Co2AlF9 (C2)

The starting structure is that of AlF3 (P321), with the Al on one of its sites replaced by Co.

VASP relaxed the atoms and the lattice in PBE+U, with PBE PAW potentials (F, Al, Co), a 520 eV cutoff, Gaussian smearing of 0.05 eV, U = 3.32 eV on Co d and 5×5×4 k-points along the computed cell's own vectors. r2SCAN was run once at that geometry, with no U, from the same starting spins. The spins are collinear and spin–orbit coupling is left out, so no moment has an orbital part. An atom's moment is the part within a sphere round it, so the atoms' moments needn't add up to the cell's. In a test, such moments on V to Ni lay typically 0.2 to 0.4 μB from measured ordered moments. In a test, a search of spin orders like the one below ended with antiparallel spins for three in four known antiferromagnets, and with parallel ones for seven in eight ferromagnets.

Computing times, on virtual CPUs of a shared Intel Xeon server
Method | k-points | Work | Runs | Total CPU time
PBE+U (VASP) | 5×5×4 | 1 cell of 12 atoms, relaxed | 31 | 6.5 h
r2SCAN (VASP) | 5×5×4 | 1 cell of 12 atoms, fixed geometry | 1 | 46 min
A total includes any relaxation, mostly from another method's geometry, and further runs for band edges, spin states, other properties or references, whose cells and meshes can differ.

The PBE+U formation energy is against the pure elements, each relaxed by the same method but with no U on Co. It includes the fitted corrections of Wang et al. (2021) that the Materials Project uses: −0.462 eV for each F and −1.638 eV for each Co. In a test on known compounds, such values lay typically 0.05 eV per atom from measured enthalpies, and over 0.18 in one case of ten. It doesn't show whether the crystal is stable against other compounds.

Net spin moment of the 12-atom cell: PBE+U gives 0.00 μB, r2SCAN gives 0.00 μB
Formation energy: PBE+U gives −2.739 eV/atom
Volume: PBE+U gives 13.39 Å³ per atom

In PBE+U the state given has antiparallel spins that cancel, and a gap at the computed k-points. Its spins started with sizes of 4 μB on Co. The crystal was first relaxed from a start with parallel spins, and two other patterns of signs were then tried at that geometry. The lower lay 206 meV per atom of Co below the first state, so it was relaxed in its turn and was taken further. The first had parallel spins, with a net moment of 8.00 μB for this cell. An order that wasn't tried may lie lower. The same was done from low starting moments on Co, which ended 162 meV per atom higher, with no moment on Co. While the symmetry was kept, the lowest of these states had partly filled d levels and no gap. So it was relaxed again with no symmetry, which lets the d orbitals fill otherwise. That lowered it by 86 meV per atom, and gave the structure and values here. The orders weren't compared again. Any distortions of under 0.02 Å were then averaged out. The crystal started in the space group P321 and ended in C2. That change may belong to this one state at 0 K, and need not be seen in a sample.

The crystal is monoclinic (C2). Its 12-atom cell in JSON:
{"lattice_angstrom": [[5.3251, 0.0, 0.0], [-2.6625, 4.6207, -0.013], [0.0, -0.0184, 6.5321]], "species": ["F", "F", "F", "F", "F", "F", "F", "F", "F", "Al", "Co", "Co"], "fractional": [[0.0274, 0.4995, 0.4903], [0.5137, 0.9988, 0.4983], [0.5267, 0.4981, 0.5062], [0.1486, 0.3148, 0.8363], [0.1491, 0.8322, 0.8354], [0.6592, 0.8296, 0.8419], [0.8284, 0.168, 0.1546], [0.3157, 0.1655, 0.1611], [0.8326, 0.6829, 0.1602], [0.998, 0.9988, 0.9983], [0.6661, 0.3324, 0.3255], [0.3325, 0.6653, 0.671]]}

Spin moments in μB, in the same order of atoms:
PBE+U: −0.10 0.00 0.10 −0.06 −0.07 −0.12 0.12 0.07 0.07 0.00 3.25 −3.25
r2SCAN: −0.11 0.00 0.11 −0.07 −0.08 −0.13 0.13 0.08 0.07 0.00 3.21 −3.21